Relaxed structures: CuAl5

Films of CuAl5 with (101) faces were cut to different thicknesses. Each has the bulk's composition, and bare surfaces. Indices refer to the conventional cell of the ordered crystal (P4/mmm). On the cubic axes of the simpler crystal in which Al and Cu aren't told apart, (101) is of the type {331}. The in-plane lattice was held at the bulk's, and all atoms relaxed.

The (101) surface of CuAl5 (P4/mmm), 5.4 Å film, relaxed in r2SCAN:
12
Lattice="11.6778 0 0 0 2.8205 0 0 0 17.6615" pbc="T T F"
Al 7.356 0 6.649
Al 1.234 1.41 6.576
Cu 11.064 0 7.546
Al 5.196 1.41 7.508
Al 2.925 0 8.234
Al 9.14 1.41 8.346
Al 0.64 1.41 9.315
Al 6.855 0 9.428
Cu 10.393 0 10.115
Al 4.584 1.41 10.154
Al 2.423 0 11.013
Al 8.546 1.41 11.085

The (101) surface of CuAl5 (P4/mmm), 5.4 Å film, relaxed in PBEsol:
12
Lattice="11.6922 0 0 0 2.8325 0 0 0 17.6615" pbc="T T F"
Al 7.356 0 6.611
Al 1.239 1.416 6.605
Al 5.185 1.416 7.491
Cu 11.092 0 7.566
Al 2.932 0 8.263
Al 9.151 1.416 8.303
Al 6.86 0 9.398
Al 0.641 1.416 9.359
Cu 10.392 0 10.096
Al 4.607 1.416 10.171
Al 2.436 0 11.051
Al 8.553 1.416 11.057

The (101) surface of CuAl5 (P4/mmm), 8.2 Å film, relaxed in r2SCAN:
18
Lattice="11.6778 0 0 0 2.8205 0 0 0 20.3798" pbc="T T F"
Al 1.21 1.41 6.571
Al 7.483 0 6.743
Cu 11.025 0 7.549
Al 5.227 1.41 7.549
Al 2.956 0 8.197
Al 9.17 1.41 8.426
Al 0.631 1.41 9.226
Al 6.852 0 9.427
Cu 10.412 0 10.19
Al 4.574 1.41 10.19
Al 2.295 0 10.953
Al 8.516 1.41 11.153
Al 11.655 1.41 11.954
Al 6.192 0 12.183
Cu 9.8 0 12.831
Al 3.92 1.41 12.831
Al 1.664 0 13.636
Al 7.937 1.41 13.809

The (101) surface of CuAl5 (P4/mmm), 8.2 Å film, relaxed in PBEsol:
18
Lattice="11.6922 0 0 0 2.8325 0 0 0 20.3798" pbc="T T F"
Al 1.2 1.416 6.569
Al 7.497 0 6.74
Al 5.226 1.416 7.528
Cu 11.04 0 7.555
Al 2.955 0 8.186
Al 9.192 1.416 8.421
Al 0.625 1.416 9.233
Al 6.86 0 9.426
Cu 10.425 0 10.19
Al 4.579 1.416 10.19
Al 2.298 0 10.954
Al 8.533 1.416 11.147
Al 11.659 1.416 11.958
Al 6.204 0 12.194
Cu 9.81 0 12.825
Al 3.933 1.416 12.852
Al 1.662 0 13.64
Al 7.958 1.416 13.811

The (101) surface of CuAl5 (P4/mmm), 10.9 Å film, relaxed in r2SCAN:
24
Lattice="11.6778 0 0 0 2.8205 0 0 0 23.0981" pbc="T T F"
Al 1.258 1.41 6.546
Al 7.525 0 6.609
Al 5.251 1.41 7.466
Cu 11.075 0 7.571
Al 2.971 0 8.225
Al 9.182 1.41 8.407
Al 6.875 0 9.293
Al 0.682 1.41 9.253
Al 4.598 1.41 10.162
Cu 10.428 0 10.258
Al 2.356 0 11.033
Al 8.452 1.41 11.12
Al 0.062 1.41 11.978
Al 6.159 0 12.065
Cu 9.764 0 12.84
Al 3.916 1.41 12.936
Al 1.64 0 13.805
Al 7.832 1.41 13.845
Al 11.01 1.41 14.691
Al 5.544 0 14.873
Cu 9.117 0 15.527
Al 3.264 1.41 15.633
Al 0.989 0 16.489
Al 7.256 1.41 16.552

The (101) surface of CuAl5 (P4/mmm), 10.9 Å film, relaxed in PBEsol:
24
Lattice="11.6922 0 0 0 2.8325 0 0 0 23.0981" pbc="T T F"
Al 1.253 1.416 6.538
Al 7.559 0 6.594
Al 5.256 1.416 7.43
Cu 11.096 0 7.573
Al 2.977 0 8.205
Al 9.214 1.416 8.401
Al 6.891 0 9.283
Al 0.677 1.416 9.254
Al 4.604 1.416 10.15
Cu 10.441 0 10.26
Al 2.356 0 11.034
Al 8.477 1.416 11.12
Al 0.048 1.416 11.978
Al 6.169 0 12.064
Cu 9.777 0 12.838
Al 3.921 1.416 12.948
Al 1.634 0 13.815
Al 7.848 1.416 13.844
Al 11.003 1.416 14.697
Al 5.548 0 14.893
Cu 9.121 0 15.525
Al 3.269 1.416 15.668
Al 0.966 0 16.504
Al 7.272 1.416 16.56

The (101) surface of CuAl5 (P4/mmm), 13.6 Å film, relaxed in r2SCAN:
30
Lattice="11.6778 0 0 0 2.8205 0 0 0 25.8165" pbc="T T F"
Al 1.223 1.41 6.582
Al 7.548 0 6.699
Al 5.253 1.41 7.455
Cu 11.057 0 7.586
Al 2.979 0 8.192
Al 9.199 1.41 8.453
Al 6.856 0 9.33
Al 0.681 1.41 9.263
Al 4.567 1.41 10.136
Cu 10.431 0 10.285
Al 2.336 0 11.025
Al 8.475 1.41 11.152
Al 6.175 0 12.012
Al 0.075 1.41 11.979
Cu 9.78 0 12.908
Al 3.941 1.41 12.908
Al 1.707 0 13.805
Al 7.807 1.41 13.838
Al 11.084 1.41 14.664
Al 5.546 0 14.792
Cu 9.129 0 15.532
Al 3.315 1.41 15.681
Al 1.026 0 16.486
Al 7.201 1.41 16.554
Al 10.361 1.41 17.363
Al 4.903 0 17.625
Cu 8.503 0 18.23
Al 2.628 1.41 18.362
Al 0.334 0 19.118
Al 6.659 1.41 19.235

The (101) surface of CuAl5 (P4/mmm), 13.6 Å film, relaxed in PBEsol:
30
Lattice="11.6922 0 0 0 2.8325 0 0 0 25.8165" pbc="T T F"
Al 1.209 1.416 6.567
Al 7.56 0 6.69
Al 5.251 1.416 7.42
Cu 11.065 0 7.579
Al 2.979 0 8.165
Al 9.215 1.416 8.443
Al 6.865 0 9.323
Al 0.666 1.416 9.254
Al 4.569 1.416 10.125
Cu 10.438 0 10.273
Al 2.329 0 11.016
Al 8.499 1.416 11.154
Al 6.192 0 12.012
Al 0.053 1.416 11.97
Cu 9.792 0 12.908
Al 3.946 1.416 12.908
Al 1.7 0 13.804
Al 7.838 1.416 13.846
Al 11.084 1.416 14.663
Al 5.562 0 14.801
Cu 9.146 0 15.543
Al 3.322 1.416 15.691
Al 1.027 0 16.494
Al 7.225 1.416 16.563
Al 10.369 1.416 17.374
Al 4.912 0 17.651
Cu 8.519 0 18.237
Al 2.641 1.416 18.396
Al 0.332 0 19.127
Al 6.682 1.416 19.25
